Relaxed structures: SrO

In SrO, every Sr atom was replaced by Be or Pb. Each began in the structure of SrO, and the atoms and the lattice relaxed within its symmetry.

SrO (Fm-3m), relaxed in revTPSS (VASP):
{"group": "Fm-3m", "cell": {"a": 5.181}, "sites": [["O", "4b", 0, 0, 0.5], ["Sr", "4a", 0, 0, 0]]}

BeO (Fm-3m), unstable to distortion according to a learned potential, relaxed in LDA (GPAW):
{"group": "Fm-3m", "cell": {"a": 3.601}, "sites": [["Be", "4a", 0, 0, 0], ["O", "4b", 0, 0, 0.5]]}

BeO (Fm-3m), unstable to distortion according to a learned potential, relaxed in revTPSS (VASP):
{"group": "Fm-3m", "cell": {"a": 3.641}, "sites": [["Be", "4a", 0, 0, 0], ["O", "4b", 0, 0, 0.5]]}

PbO (Fm-3m), unstable to distortion according to a learned potential, relaxed in revTPSS (VASP):
{"group": "Fm-3m", "cell": {"a": 5.162}, "sites": [["O", "4b", 0, 0, 0.5], ["Pb", "4a", 0, 0, 0]]}

PbO (Fm-3m), unstable to distortion according to a learned potential, relaxed in vdW-DF2 (SIESTA):
{"group": "Fm-3m", "cell": {"a": 5.419}, "sites": [["O", "4b", 0, 0, 0.5], ["Pb", "4a", 0, 0, 0]]}
